Relaxed structures: Mg2Hg2ZnS5

One point defect at a time was put into Mg2Hg2ZnS5: Hg-on-S antisite (next to 1 Hg and 3 Mg); S vacancy (next to 1 Hg, 1 Mg and 2 Zn). The perfect cell has 30 atoms. Its lattice was held, and the atoms relaxed.

Mg2Hg2ZnS5 (Cm), relaxed in HSE06 (VASP):
{"group": "Cm", "cell": {"a": 13.362, "b": 4.04, "c": 9.909, "beta": 119.33}, "sites": [["Hg", "2a", 0.1027, 0.5, 0.4102], ["Hg", "2a", 0.493, 0.5, 0.9894], ["Mg", "2a", 0.2992, 0.5, 0.1961], ["Mg", "2a", 0.4049, 0, 0.5998], ["S", "2a", 0.0055, 0, 0.7394], ["S", "2a", 0.1031, 0.5, 0.1529], ["S", "2a", 0.2128, 0, 0.5746], ["S", "2a", 0.2867, 0.5, 0.9402], ["S", "2a", 0.3921, 0, 0.3446], ["Zn", "2a", 0.2, 0, 0.8028]]}

Mg2Hg2ZnS5 (Cm), relaxed in SCAN+rVV10 (VASP):
{"group": "Cm", "cell": {"a": 13.258, "b": 4.007, "c": 9.832, "beta": 119.23}, "sites": [["Hg", "2a", 0.1041, 0.5, 0.411], ["Hg", "2a", 0.4915, 0.5, 0.9884], ["Mg", "2a", 0.3, 0.5, 0.1957], ["Mg", "2a", 0.4051, 0, 0.5995], ["S", "2a", 0.006, 0, 0.739], ["S", "2a", 0.1033, 0.5, 0.1528], ["S", "2a", 0.2137, 0, 0.5775], ["S", "2a", 0.2849, 0.5, 0.9383], ["S", "2a", 0.3921, 0, 0.344], ["Zn", "2a", 0.1993, 0, 0.8037]]}

Mg2Hg2ZnS5 (Cm), relaxed in BLYP (SIESTA):
{"group": "Cm", "cell": {"a": 13.714, "b": 4.162, "c": 10.19, "beta": 119.29}, "sites": [["Hg", "2a", 0.103, 0.5, 0.4118], ["Hg", "2a", 0.4941, 0.5, 0.9883], ["Mg", "2a", 0.2995, 0.5, 0.1964], ["Mg", "2a", 0.405, 0, 0.5992], ["S", "2a", 0.0042, 0, 0.7352], ["S", "2a", 0.1038, 0.5, 0.1532], ["S", "2a", 0.2146, 0, 0.5771], ["S", "2a", 0.286, 0.5, 0.9415], ["S", "2a", 0.3899, 0, 0.3437], ["Zn", "2a", 0.2, 0, 0.8036]]}

A neutral Hg-on-S antisite (next to 1 Hg and 3 Mg) in Mg2Hg2ZnS5 (Cm), 30-atom cell, relaxed in HSE06 (VASP):
30
Lattice="6.681 -6.06 0.0021 -6.681 -6.06 -0.0021 4.8563 0 -8.6375" pbc="T T T"
S 5.438 -6.155 -7.384
S 5.438 -1.925 -7.384
Mg 1.169 -7.709 -7.163
Mg 7.85 -6.431 -7.161
S 5.485 -10.1 -7.105
Mg 1.23 -4.04 -6.874
Hg 6.877 -4.04 -6.073
S 1.87 -6.039 -5.61
S 1.87 -2.041 -5.61
Hg 3.323 -10.1 -5.001
Hg 4.377 -6.198 -4.975
Hg 4.377 -1.881 -4.975
S 5.057 -8.155 -3.639
S -1.624 -5.985 -3.641
S 5.069 -4.04 -3.645
Mg 0.753 -6.074 -3.423
Mg 0.753 -2.006 -3.423
Mg 0.933 -10.1 -3.347
S 1.48 -8.057 -2.201
S -5.201 -6.083 -2.203
S 1.436 -4.04 -2.245
Zn 3.798 -8.084 -1.725
Zn -2.883 -6.056 -1.727
Zn 3.703 -4.04 -1.712
S -2.46 -8.101 -0.536
S 4.221 -6.039 -0.534
S -2.526 -4.04 -0.455
Hg -0.019 -4.04 -0.169
Hg 0.062 -11.897 -0.094
Hg 0.062 -8.303 -0.094

A neutral Hg-on-S antisite (next to 1 Hg and 3 Mg) in Mg2Hg2ZnS5 (Cm), 30-atom cell, relaxed in PBEsol (VASP):
30
Lattice="6.6326 -6.0247 0.0033 -6.6326 -6.0247 -0.0033 4.8195 0 -8.5894" pbc="T T T"
S 5.429 -6.145 -7.334
S 5.429 -1.888 -7.334
S 5.42 -10.041 -7.052
Mg 1.247 -7.77 -7.042
Mg 7.879 -6.287 -7.039
Mg 1.223 -4.016 -6.85
Hg 6.689 -4.016 -5.984
S 1.872 -5.997 -5.566
S 1.872 -2.036 -5.566
Hg 3.28 -10.041 -5.15
Hg 4.365 -6.154 -4.926
Hg 4.365 -1.879 -4.926
S 4.958 -8.186 -3.658
S -1.675 -5.871 -3.662
S 5.004 -4.016 -3.573
Mg 0.939 -10.041 -3.38
Mg 0.714 -6.02 -3.405
Mg 0.714 -2.013 -3.405
S 1.484 -8.008 -2.214
S -5.149 -6.05 -2.218
S 1.414 -4.016 -2.195
Zn 3.774 -8.036 -1.716
Zn -2.858 -6.022 -1.719
Zn 3.653 -4.016 -1.667
S -2.431 -8.046 -0.55
S 4.202 -6.011 -0.546
S -2.513 -4.016 -0.478
Hg 0.086 -11.818 -0.128
Hg 0.086 -8.264 -0.128
Hg -0.021 -4.016 -0.106

A neutral Hg-on-S antisite (next to 1 Hg and 3 Mg) in Mg2Hg2ZnS5 (Cm), 30-atom cell, relaxed in r2SCAN (VASP):
30
Lattice="6.6742 -6.0433 0.0096 -6.6742 -6.0433 -0.0096 4.8416 0 -8.6261" pbc="T T T"
S 5.425 -6.154 -7.375
S 5.425 -1.904 -7.375
S 5.474 -10.072 -7.077
Mg 1.173 -7.735 -7.126
Mg 7.847 -6.366 -7.116
Mg 1.227 -4.029 -6.856
Hg 6.798 -4.029 -6.05
S 1.859 -6.031 -5.602
S 1.859 -2.027 -5.602
Hg 3.294 -10.072 -5.076
Hg 4.37 -6.21 -4.945
Hg 4.37 -1.847 -4.945
S 5.046 -8.174 -3.611
S -1.628 -5.927 -3.62
S 5.059 -4.029 -3.609
Mg 0.941 -10.072 -3.396
Mg 0.753 -6.05 -3.415
Mg 0.753 -2.008 -3.415
S 1.496 -8.042 -2.226
S -5.178 -6.059 -2.235
S 1.453 -4.029 -2.238
Zn 3.793 -8.065 -1.707
Zn -2.881 -6.036 -1.717
Zn 3.703 -4.029 -1.697
S -2.467 -8.078 -0.54
S 4.208 -6.023 -0.53
S -2.546 -4.029 -0.455
Hg -0.033 -4.029 -0.173
Hg 0.07 -11.84 -0.128
Hg 0.07 -8.304 -0.128

A neutral Hg-on-S antisite (next to 1 Hg and 3 Mg) in Mg2Hg2ZnS5 (Cm), 30-atom cell, relaxed in BLYP (SIESTA):
30
Lattice="6.8568 -6.2434 0.0004 -6.8568 -6.2434 -0.0004 4.9863 0 -8.8866" pbc="T T T"
S 5.587 -6.314 -7.59
S 5.587 -2.011 -7.59
Mg 1.185 -7.914 -7.407
Mg 8.042 -6.654 -7.407
S 5.591 -10.406 -7.252
Mg 1.236 -4.162 -7.057
Hg 7.242 -4.162 -6.308
S 1.887 -6.228 -5.789
S 1.887 -2.096 -5.789
Hg 4.498 -6.389 -5.113
Hg 4.498 -1.935 -5.113
Hg 3.367 -10.406 -5.025
S 5.243 -4.162 -3.775
S 5.19 -8.419 -3.737
S -1.667 -6.149 -3.738
Mg 0.768 -6.266 -3.532
Mg 0.768 -2.058 -3.532
Mg 0.968 -10.406 -3.399
S 1.487 -4.162 -2.368
S 1.51 -8.289 -2.269
S -5.347 -6.279 -2.269
Zn 3.895 -8.318 -1.778
Zn -2.961 -6.249 -1.778
Zn 3.813 -4.162 -1.788
S -2.534 -8.349 -0.558
S 4.323 -6.219 -0.558
S -2.63 -4.162 -0.459
Hg -0.021 -4.162 -0.214
Hg 0.082 -12.267 -0.057
Hg 0.082 -8.545 -0.057

A neutral S vacancy (next to 1 Hg, 1 Mg and 2 Zn) in Mg2Hg2ZnS5 (Cm), 30-atom cell, relaxed in HSE06 (VASP):
29
Lattice="6.681 -6.06 0.0021 -6.681 -6.06 -0.0021 4.8563 0 -8.6375" pbc="T T T"
Hg 4.955 -7.963 -8.577
Hg -1.726 -6.177 -8.579
S 5.484 -5.846 -7.417
S 5.484 -2.234 -7.417
S 5.601 -10.1 -7.317
Mg 1.173 -8.087 -6.941
Mg 7.854 -6.053 -6.939
Mg 1.286 -4.04 -6.766
S 1.769 -10.1 -5.649
S 1.807 -6.106 -5.626
S 1.807 -1.974 -5.626
Hg 4.398 -6.012 -5.197
Hg 4.398 -2.068 -5.197
Hg 4.24 -10.1 -5.121
S 4.98 -8.074 -3.703
S -1.701 -6.066 -3.705
S 4.947 -4.04 -3.63
Mg 0.719 -10.1 -3.435
Mg 0.753 -6.003 -3.399
Mg 0.753 -2.077 -3.399
S 1.399 -8.082 -2.21
S -5.282 -6.058 -2.212
S 1.29 -4.04 -2.128
Zn 3.622 -7.636 -1.925
Zn -3.059 -6.504 -1.927
Zn 3.56 -4.04 -1.698
S -2.458 -8.148 -0.458
S 4.223 -5.992 -0.456
Hg -1.441 -4.04 -0.204

A neutral S vacancy (next to 1 Hg, 1 Mg and 2 Zn) in Mg2Hg2ZnS5 (Cm), 30-atom cell, relaxed in PBEsol (VASP):
29
Lattice="6.6326 -6.0247 0.0033 -6.6326 -6.0247 -0.0033 4.8195 0 -8.5894" pbc="T T T"
Hg 4.922 -7.913 -8.515
Hg -1.711 -6.144 -8.519
S 5.39 -5.755 -7.407
S 5.39 -2.278 -7.407
S 5.561 -10.041 -7.275
Mg 1.136 -8.043 -6.915
Mg 7.768 -6.014 -6.912
Mg 1.33 -4.016 -6.82
S 1.746 -10.041 -5.614
S 1.787 -6.065 -5.61
S 1.787 -1.968 -5.61
Hg 4.362 -5.984 -5.163
Hg 4.362 -2.049 -5.163
Hg 4.21 -10.041 -5.085
S 4.95 -8.023 -3.679
S -1.683 -6.034 -3.683
S 4.868 -4.016 -3.589
Mg 0.697 -10.041 -3.398
Mg 0.772 -5.966 -3.369
Mg 0.772 -2.067 -3.369
S 1.417 -8.041 -2.173
S -5.216 -6.017 -2.176
S 1.238 -4.016 -2.033
Zn 3.634 -7.644 -1.875
Zn -2.999 -6.414 -1.879
Zn 3.514 -4.016 -1.667
S -2.438 -8.103 -0.467
S 4.194 -5.954 -0.463
Hg -1.392 -4.016 -0.323

A neutral S vacancy (next to 1 Hg, 1 Mg and 2 Zn) in Mg2Hg2ZnS5 (Cm), 30-atom cell, relaxed in r2SCAN (VASP):
29
Lattice="6.6742 -6.0433 0.0096 -6.6742 -6.0433 -0.0096 4.8416 0 -8.6261" pbc="T T T"
Hg 4.934 -7.926 -8.555
Hg 4.934 -0.132 -8.555
S 5.458 -5.788 -7.426
S 5.458 -2.269 -7.426
S 5.591 -10.072 -7.307
Mg 1.153 -8.065 -6.938
Mg 7.827 -6.036 -6.928
Mg 1.289 -4.029 -6.786
S 1.745 -10.072 -5.642
S 1.793 -6.087 -5.629
S 1.793 -1.97 -5.629
Hg 4.406 -5.995 -5.189
Hg 4.406 -2.063 -5.189
Hg 4.219 -10.072 -5.108
S 4.985 -8.053 -3.673
S -1.689 -6.048 -3.682
S 4.938 -4.029 -3.589
Mg 0.719 -10.072 -3.417
Mg 0.767 -5.986 -3.392
Mg 0.767 -2.072 -3.392
S 1.419 -8.061 -2.206
S -5.256 -6.04 -2.215
S 1.287 -4.029 -2.105
Zn 3.628 -7.622 -1.911
Zn -3.046 -6.479 -1.921
Zn 3.548 -4.029 -1.683
S -2.468 -8.126 -0.464
S 4.207 -5.975 -0.454
Hg -1.51 -4.029 -0.285

A neutral S vacancy (next to 1 Hg, 1 Mg and 2 Zn) in Mg2Hg2ZnS5 (Cm), 30-atom cell, relaxed in SCAN+rVV10 (VASP):
29
Lattice="6.6288 -6.0106 0.0075 -6.6288 -6.0106 -0.0075 4.8113 0 -8.5741" pbc="T T T"
Hg 4.908 -7.879 -8.495
Hg 4.908 -0.135 -8.495
S 5.403 -5.74 -7.389
S 5.403 -2.274 -7.389
S 5.555 -10.018 -7.272
Mg 1.14 -8.019 -6.9
Mg 7.769 -6.005 -6.892
Mg 1.298 -4.007 -6.767
S 1.729 -10.018 -5.609
S 1.785 -6.053 -5.598
S 1.785 -1.961 -5.598
Hg 4.386 -5.967 -5.155
Hg 4.386 -2.047 -5.155
Hg 4.188 -10.018 -5.091
S 4.955 -8.016 -3.663
S -1.674 -6.009 -3.671
S 4.882 -4.007 -3.565
Mg 0.7 -10.018 -3.393
Mg 0.771 -5.952 -3.367
Mg 0.771 -2.062 -3.367
S 1.409 -8.022 -2.184
S -5.219 -6.002 -2.191
S 1.264 -4.007 -2.061
Zn 3.618 -7.623 -1.885
Zn -3.011 -6.401 -1.893
Zn 3.524 -4.007 -1.646
S -2.445 -8.071 -0.46
S 4.184 -5.953 -0.453
Hg -1.49 -4.007 -0.329

A neutral S vacancy (next to 1 Hg, 1 Mg and 2 Zn) in Mg2Hg2ZnS5 (Cm), 30-atom cell, relaxed in BLYP (SIESTA):
29
Lattice="6.8568 -6.2434 0.0004 -6.8568 -6.2434 -0.0004 4.9863 0 -8.8866" pbc="T T T"
Hg 5.118 -8.195 -8.829
Hg -1.739 -6.373 -8.829
S 5.635 -6.001 -7.639
S 5.635 -2.324 -7.639
S 5.771 -10.406 -7.53
Mg 1.198 -8.324 -7.137
Mg 8.055 -6.244 -7.137
Mg 1.344 -4.162 -6.975
S 1.789 -10.406 -5.826
S 1.831 -6.287 -5.795
S 1.831 -2.037 -5.795
Hg 4.345 -10.406 -5.264
Hg 4.519 -6.194 -5.341
Hg 4.519 -2.131 -5.341
S 5.121 -8.32 -3.793
S -1.735 -6.248 -3.793
S 5.095 -4.162 -3.711
Mg 0.751 -10.406 -3.542
Mg 0.779 -6.181 -3.5
Mg 0.779 -2.144 -3.5
S 1.445 -8.323 -2.308
S -5.412 -6.245 -2.308
S 1.314 -4.162 -2.212
Zn 3.721 -7.859 -1.976
Zn -3.136 -6.709 -1.977
Zn 3.639 -4.162 -1.737
S -2.534 -8.393 -0.459
S 4.323 -6.175 -0.458
Hg -1.536 -4.162 -0.166
